Relaxed structures: Ca9Te2SeC9

In Ca9Te2SeC9, every Ca atom was replaced by Mg, Zn, Sr or Ba. Each began in the structure of Ca9Te2SeC9, and the atoms and the lattice relaxed within its symmetry.

Mg9Te2SeC9 (P-62m), unstable to distortion according to a learned potential, relaxed in PBEsol (VASP):
{"group": "P-62m", "cell": {"a": 6.468, "c": 8.722}, "sites": [["C", "3f", 0, 0.6707, 0], ["C", "6i", 0, 0.6729, 0.1542], ["Mg", "1a", 0, 0, 0], ["Mg", "2c", "1/3", "2/3", 0], ["Mg", "6i", 0, 0.3141, 0.2988], ["Se", "1b", 0, 0, 0.5], ["Te", "2d", "1/3", "2/3", 0.5]]}

Zn9Te2SeC9 (P-62m), unstable to distortion according to a learned potential, relaxed in PBEsol (VASP):
{"group": "P-62m", "cell": {"a": 6.119, "c": 8.657}, "sites": [["C", "3f", 0, 0.6679, 0], ["C", "6i", 0, 0.6674, 0.1606], ["Se", "1b", 0, 0, 0.5], ["Te", "2d", "1/3", "2/3", 0.5], ["Zn", "1a", 0, 0, 0], ["Zn", "2c", "1/3", "2/3", 0], ["Zn", "6i", 0, 0.3205, 0.2744]]}

Sr9Te2SeC9 (P-62m), relaxed in PBEsol (VASP):
{"group": "P-62m", "cell": {"a": 7.549, "c": 9.818}, "sites": [["C", "3f", 0, 0.668, 0], ["C", "6i", 0, 0.6692, 0.1364], ["Se", "1b", 0, 0, 0.5], ["Sr", "1a", 0, 0, 0], ["Sr", "2c", "1/3", "2/3", 0], ["Sr", "6i", 0, 0.3217, 0.2966], ["Te", "2d", "1/3", "2/3", 0.5]]}

Ba9Te2SeC9 (P-62m), relaxed in PBEsol (VASP):
{"group": "P-62m", "cell": {"a": 8.03, "c": 10.159}, "sites": [["Ba", "1a", 0, 0, 0], ["Ba", "2c", "1/3", "2/3", 0], ["Ba", "6i", 0, 0.3219, 0.2942], ["C", "3f", 0, 0.6677, 0], ["C", "6i", 0, 0.6688, 0.1318], ["Se", "1b", 0, 0, 0.5], ["Te", "2d", "1/3", "2/3", 0.5]]}

Sr9Te2SeC9 (P-62m), held on the lattice of Ca9Te2SeC9, relaxed in r2SCAN (VASP):
{"group": "P-62m", "cell": {"a": 7.18, "c": 9.461}, "sites": [["C", "3f", 0, 0.6666, 0], ["C", "6i", 0, 0.6666, 0.1398], ["Se", "1b", 0, 0, 0.5], ["Sr", "1a", 0, 0, 0], ["Sr", "2c", "1/3", "2/3", 0], ["Sr", "6i", 0, 0.3228, 0.2945], ["Te", "2d", "1/3", "2/3", 0.5]]}

Sr9Te2SeC9 (P-62m), held on the lattice of Ca9Te2SeC9, relaxed in PBEsol (VASP):
{"group": "P-62m", "cell": {"a": 7.097, "c": 9.376}, "sites": [["C", "3f", 0, 0.6664, 0], ["C", "6i", 0, 0.6663, 0.1415], ["Se", "1b", 0, 0, 0.5], ["Sr", "1a", 0, 0, 0], ["Sr", "2c", "1/3", "2/3", 0], ["Sr", "6i", 0, 0.323, 0.2944], ["Te", "2d", "1/3", "2/3", 0.5]]}
